Relaxed structures: TiSnSi2O8

The Si and Ti atoms of TiSnSi2O8 were arranged in different patterns on the sites that they share. All patterns used one cell of 24 atoms with 6 of these sites, and the atoms and the lattice relaxed.

TiSnSi2O8 (P3), P3 order with 25% unlike pairs, relaxed in PBE (VASP):
{"group": "P3", "cell": {"a": 5.338, "c": 9.492}, "sites": [["O", "1b", "1/3", "2/3", 0.2707], ["O", "1c", "2/3", "1/3", 0.7234], ["O", "3d", 0.0001, 0.4999, 0.4977], ["O", "3d", 0.0162, 0.3573, 0.0046], ["Si", "1b", "1/3", "2/3", 0.442], ["Si", "1c", "2/3", "1/3", 0.5526], ["Sn", "1c", "2/3", "1/3", 0.9259], ["Ti", "1b", "1/3", "2/3", 0.0783]]}

TiSnSi2O8 (P3), P3 order with 100% unlike pairs, relaxed in PBE (VASP):
{"group": "P3", "cell": {"a": 5.563, "c": 9.314}, "sites": [["O", "1b", "1/3", "2/3", 0.2388], ["O", "1c", "2/3", "1/3", 0.7364], ["O", "3d", 0.0349, 0.4144, 0.0052], ["O", "3d", 0.5059, 0.4892, 0.5017], ["Si", "1b", "1/3", "2/3", 0.0635], ["Si", "1c", "2/3", "1/3", 0.5632], ["Sn", "1c", "2/3", "1/3", 0.9435], ["Ti", "1b", "1/3", "2/3", 0.4339]]}

TiSnSi2O8 (P3), P3 order with 88% unlike pairs, unstable to distortion according to a learned potential, relaxed in PBE (VASP):
{"group": "P3", "cell": {"a": 5.565, "c": 18.625}, "sites": [["O", "1a", 0, 0, 0.3712], ["O", "1a", 0, 0, 0.8698], ["O", "1c", "2/3", "1/3", 0.1225], ["O", "1c", "2/3", "1/3", 0.6216], ["O", "3d", 0.3167, 0.1615, 0.2539], ["O", "3d", 0.3495, 0.1772, 0.7383], ["O", "3d", 0.3681, 0.0813, 0.0057], ["O", "3d", 0.3682, 0.0818, 0.5056], ["Si", "1a", 0, 0, 0.2845], ["Si", "1c", "2/3", "1/3", 0.0348], ["Si", "1c", "2/3", "1/3", 0.5346], ["Si", "1c", "2/3", "1/3", 0.7086], ["Sn", "1a", 0, 0, 0.4747], ["Sn", "1a", 0, 0, 0.9743], ["Ti", "1a", 0, 0, 0.773], ["Ti", "1c", "2/3", "1/3", 0.22]]}

TiSnSi2O8 (P3), P3 order with 50% unlike pairs, relaxed in PBE (VASP):
{"group": "P3", "cell": {"a": 5.366, "c": 18.85}, "sites": [["O", "1a", 0, 0, 0.3561], ["O", "1a", 0, 0, 0.8773], ["O", "1c", "2/3", "1/3", 0.1297], ["O", "1c", "2/3", "1/3", 0.6309], ["O", "3d", 0.3333, 0.1663, 0.2427], ["O", "3d", 0.3497, 0.0264, 0.4971], ["O", "3d", 0.3512, 0.2596, 0.7472], ["O", "3d", 0.3686, 0.0576, 0.0147], ["Si", "1a", 0, 0, 0.2702], ["Si", "1c", "2/3", "1/3", 0.0438], ["Si", "1c", "2/3", "1/3", 0.2155], ["Si", "1c", "2/3", "1/3", 0.7173], ["Sn", "1a", 0, 0, 0.4582], ["Sn", "1a", 0, 0, 0.9804], ["Ti", "1a", 0, 0, 0.7813], ["Ti", "1c", "2/3", "1/3", 0.5341]]}
